Tetragonal Mn3Au4In from first principles

Mn3Au4In was modelled from Mn3Pd4In (I4/mmm) by replacing Pd by Au.

How was it computed?
PBEsol: plane-wave DFT (VASP), gave the structure
MACE-MPA-0: machine-learned potential, relaxed for itself
r2SCAN: meta-GGA DFT (VASP), at the PBEsol geometry

Computing times, on virtual CPUs of a shared Intel Xeon server
Method | k-points | One run
PBEsol (VASP) | 9×9×9 | not given
r2SCAN (VASP) | 9×9×9 | not given
mBEEF (VASP) | 9×9×9 | not given
MACE-MPA-0 | n/a | under 1 s on 1 CPU
PBEsol+DMFT (w2dynamics) | 8×8×8 | 9.1 min on 8 CPUs
One run is the wall time to compute the 8-atom cell from scratch, at fixed geometry with those k-points, plus any analysis of its bands, orbitals and charges, which differs between methods. DMFT's k-points and times are for primitive cells, which can have fewer atoms, and one run covers its bands and all the iterations of its loop.

The formation energy's elemental references include antiferromagnetic fcc Mn. Bulk Mn3Au4In was computed with parallel spins. At its relaxed geometry under PBEsol, one antiparallel start ends about 60 meV per magnetic atom lower, so the moment, gap and stability given are not the ground state's.

Where are the atoms?
The crystal is tetragonal (I4/mmm). Its primitive cell in JSON:
{"lattice_angstrom": [[0.0, -4.4796, 0.0], [-4.4796, 0.0, 0.0], [2.2398, -2.2398, -6.5923]], "species": ["Mn", "Mn", "Mn", "Au", "Au", "Au", "Au", "In"], "fractional": [[0.0, 0.0, 0.0], [0.251, 0.749, 0.498], [0.749, 0.251, 0.502], [0.6329, 0.8671, 0.7341], [0.3671, 0.1329, 0.2659], [0.1329, 0.3671, 0.7341], [0.8671, 0.6329, 0.2659], [0.5, 0.5, 0.0]]}

What does the calculation predict?
Method | Formation energy (eV/atom) | Spin moment per atom (μB) | Volume per atom (Å³) | Bulk modulus (GPa)
PBEsol | −0.002 | 1.51 | 16.54 | n/a
MACE-MPA-0 | −0.081 | n/a | 17.53 | 103
r2SCAN | n/a | 1.60 | n/a | n/a

It has no band gap in PBEsol. Dynamical mean-field theory (PBEsol+DMFT in w2dynamics; U = 6 eV and J = 0.76 eV on Mn d) describes the paramagnet at 600 K. Such results depend on U and J. The paramagnet is a metal whose carriers scatter strongly off the large moments of Mn, so no mass enhancement is given. It has unscreened d moments of up to 3.8 μB.

What is known of its stability?
At 0 K, MACE-MPA-0 finds no imaginary vibration in a supercell of 64 atoms.